Tetragonal Cs3NiO2 from first principles

This crystal was modelled from K3NiO2 (P42/mnm) by replacing K by Cs.

r2SCAN: meta-GGA DFT (VASP), gave the structure
PBEsol: plane-wave DFT (Quantum ESPRESSO), relaxed for itself
SevenNet-0: machine-learned potential, relaxed for itself

Computing times, on virtual CPUs of a shared Intel Xeon server
Method | k-points | One run
r2SCAN (VASP) | 5×5×5 | not given
r2SCAN (GPAW) | 5×5×5 | 42 min on 8 CPUs
PBEsol (Quantum ESPRESSO) | 5×5×5 | not given
rSCAN (VASP) | 5×5×5 | not given
mBEEF (VASP) | 5×5×5 | not given
HSE06 (VASP) | 3×3×3 | not given
N12-SX (VASP) | 3×3×3 | not given
SevenNet-0 | n/a | under 1 s on 1 CPU
PBEsol+DMFT (w2dynamics) | 6×6×4 | not given
One run is the wall time to compute the 12-atom cell from scratch, at fixed geometry with those k-points, plus any analysis of its bands, orbitals and charges, which differs between methods. DMFT's k-points and times are for primitive cells, which can have fewer atoms, and one run covers its bands and all the iterations of its loop.

Bulk Cs3NiO2 was computed with parallel spins. At its relaxed geometry under PBEsol, one antiparallel start ends within 15 meV per magnetic atom, so the true order is left open.

The crystal is tetragonal (P42/mnm). Its primitive cell in extended XYZ format, in Å:
12
Lattice="0 -4.6421 4.6421 0 4.6421 4.6421 -7.7585 0 0" pbc="T T T"
O 0 0 2.885
O 0 0 6.399
O -3.879 2.885 4.642
O -3.879 -2.885 4.642
Cs 0 0 0
Cs -3.879 0 4.642
Cs -1.94 2.321 2.321
Cs -5.819 2.321 2.321
Cs -1.94 -2.321 2.321
Cs -5.819 -2.321 2.321
Ni -3.879 0 0
Ni 0 0 4.642

At 0 K, SevenNet-0 finds a vibration that is very soft or unstable.

Property | r2SCAN | PBEsol | SevenNet-0
Formation energy (eV/atom) | −1.106 | −1.014 | n/a
Spin moment per atom (μB) | 0.17 | 0.17 | n/a
Volume per atom (Å³) | 27.86 | 26.41 | 29.69
Bulk modulus (GPa) | n/a | n/a | 18

It has no band gap in r2SCAN, and the states at the Fermi level are mainly Ni d. mBEEF typically makes a semiconductor's gap 0.5 eV too narrow. mBEEF in the program VASP disagrees on the band gap, giving 1.02 eV. Dynamical mean-field theory (PBEsol+DMFT in w2dynamics; U = 8.9 eV and J = 0.93 eV on Ni d; a static U of 8 eV on O p) describes the paramagnet at 600 K. Such results depend on U and J. The paramagnet is an insulator, but the Monte Carlo doesn't settle the size of its gap. It has unscreened d moments of up to 1.0 μB.

The measured lattice constant a is 6.4336 Å at 298 K (Đuriš, 2013), while r2SCAN gives 6.565 Å. The measured lattice constant c is 8.0844 Å at 298 K (Đuriš, 2013), while r2SCAN gives 7.758 Å.